Relaxed structures: HfZrTi2O8

Biaxial strain was applied to HfZrTi2O8 in the (100) plane. Positive strain is tensile. Indices refer to the conventional cell of the ordered crystal (C2/m). The atoms and the rest of the lattice relaxed, so that the only stress is the imposed one.

HfZrTi2O8 (C2/m), unstable to distortion according to a learned potential, relaxed in r2SCAN (VASP):
{"group": "C2/m", "cell": {"a": 9.433, "b": 6.223, "c": 4.717, "beta": 90.58}, "sites": [["Hf", "2c", 0, 0, 0.5], ["O", "4i", 0.1565, 0.5, 0.1841], ["O", "4i", 0.1566, 0, 0.1896], ["O", "8j", 0.1024, 0.2472, 0.7048], ["Ti", "4e", 0.25, 0.25, 0], ["Zr", "2d", 0, 0.5, 0.5]]}

HfZrTi2O8 (C2/m), -1% biaxial strain in the (100) plane, relaxed in r2SCAN (VASP):
{"group": "C2/m", "cell": {"a": 9.549, "b": 6.161, "c": 4.67, "beta": 90.48}, "sites": [["Hf", "2c", 0, 0, 0.5], ["O", "4i", 0.1584, 0, 0.1941], ["O", "4i", 0.1585, 0.5, 0.1889], ["O", "8j", 0.1007, 0.2473, 0.7095], ["Ti", "4e", 0.25, 0.25, 0], ["Zr", "2d", 0, 0.5, 0.5]]}

HfZrTi2O8 (C2/m), -1% biaxial strain in the (100) plane, relaxed in PBEsol (VASP):
{"group": "C2/m", "cell": {"a": 9.533, "b": 6.132, "c": 4.66, "beta": 90.4}, "sites": [["Hf", "2c", 0, 0, 0.5], ["O", "4i", 0.1586, 0, 0.194], ["O", "4i", 0.1588, 0.5, 0.1897], ["O", "8j", 0.1007, 0.2477, 0.7101], ["Ti", "4e", 0.25, 0.25, 0], ["Zr", "2d", 0, 0.5, 0.5]]}

HfZrTi2O8 (C2/m), -0.5% biaxial strain in the (100) plane, relaxed in r2SCAN (VASP):
{"group": "C2/m", "cell": {"a": 9.491, "b": 6.192, "c": 4.694, "beta": 90.53}, "sites": [["Hf", "2c", 0, 0, 0.5], ["O", "4i", 0.1575, 0.5, 0.1865], ["O", "4i", 0.1575, 0, 0.1918], ["O", "8j", 0.1016, 0.2472, 0.7071], ["Ti", "4e", 0.25, 0.25, 0], ["Zr", "2d", 0, 0.5, 0.5]]}

HfZrTi2O8 (C2/m), -0.5% biaxial strain in the (100) plane, relaxed in PBEsol (VASP):
{"group": "C2/m", "cell": {"a": 9.474, "b": 6.163, "c": 4.684, "beta": 90.45}, "sites": [["Hf", "2c", 0, 0, 0.5], ["O", "4i", 0.1579, 0, 0.1921], ["O", "4i", 0.158, 0.5, 0.1876], ["O", "8j", 0.1013, 0.2477, 0.7082], ["Ti", "4e", 0.25, 0.25, 0], ["Zr", "2d", 0, 0.5, 0.5]]}

HfZrTi2O8 (C2/m), +0.5% biaxial strain in the (100) plane, relaxed in r2SCAN (VASP):
{"group": "C2/m", "cell": {"a": 9.374, "b": 6.254, "c": 4.741, "beta": 90.63}, "sites": [["Hf", "2c", 0, 0, 0.5], ["O", "4i", 0.1556, 0.5, 0.1822], ["O", "4i", 0.1558, 0, 0.1878], ["O", "8j", 0.1031, 0.2472, 0.703], ["Ti", "4e", 0.25, 0.25, 0], ["Zr", "2d", 0, 0.5, 0.5]]}

HfZrTi2O8 (C2/m), +0.5% biaxial strain in the (100) plane, relaxed in PBEsol (VASP):
{"group": "C2/m", "cell": {"a": 9.353, "b": 6.225, "c": 4.731, "beta": 90.55}, "sites": [["Hf", "2c", 0, 0, 0.5], ["O", "4i", 0.1557, 0.5, 0.1826], ["O", "4i", 0.1558, 0, 0.1873], ["O", "8j", 0.1032, 0.2476, 0.7033], ["Ti", "4e", 0.25, 0.25, 0], ["Zr", "2d", 0, 0.5, 0.5]]}

HfZrTi2O8 (C2/m), +1% biaxial strain in the (100) plane, relaxed in r2SCAN (VASP):
{"group": "C2/m", "cell": {"a": 9.317, "b": 6.285, "c": 4.764, "beta": 90.67}, "sites": [["Hf", "2c", 0, 0, 0.5], ["O", "4i", 0.1548, 0.5, 0.1805], ["O", "4i", 0.1551, 0, 0.1862], ["O", "8j", 0.1037, 0.2471, 0.7014], ["Ti", "4e", 0.25, 0.25, 0], ["Zr", "2d", 0, 0.5, 0.5]]}

HfZrTi2O8 (C2/m), +1% biaxial strain in the (100) plane, relaxed in PBEsol (VASP):
{"group": "C2/m", "cell": {"a": 9.294, "b": 6.256, "c": 4.754, "beta": 90.59}, "sites": [["Hf", "2c", 0, 0, 0.5], ["O", "4i", 0.1549, 0.5, 0.1807], ["O", "4i", 0.155, 0, 0.1855], ["O", "8j", 0.1039, 0.2476, 0.7015], ["Ti", "4e", 0.25, 0.25, 0], ["Zr", "2d", 0, 0.5, 0.5]]}

HfZrTi2O8 (C2/m), +1% biaxial strain in the (100) plane, other dimensions held, relaxed in r2SCAN (VASP):
{"group": "C2/m", "cell": {"a": 9.433, "b": 6.285, "c": 4.764, "beta": 90.59}, "sites": [["Hf", "2c", 0, 0, 0.5], ["O", "4i", 0.156, 0.5, 0.1823], ["O", "4i", 0.1561, 0, 0.1879], ["O", "8j", 0.1026, 0.2471, 0.7029], ["Ti", "4e", 0.25, 0.25, 0], ["Zr", "2d", 0, 0.5, 0.5]]}

HfZrTi2O8 (C2/m), +1% biaxial strain in the (100) plane, other dimensions held, relaxed in PBEsol (VASP):
{"group": "C2/m", "cell": {"a": 9.414, "b": 6.256, "c": 4.754, "beta": 90.5}, "sites": [["Hf", "2c", 0, 0, 0.5], ["O", "4i", 0.1562, 0, 0.1874], ["O", "4i", 0.1562, 0.5, 0.1827], ["O", "8j", 0.1027, 0.2476, 0.7032], ["Ti", "4e", 0.25, 0.25, 0], ["Zr", "2d", 0, 0.5, 0.5]]}
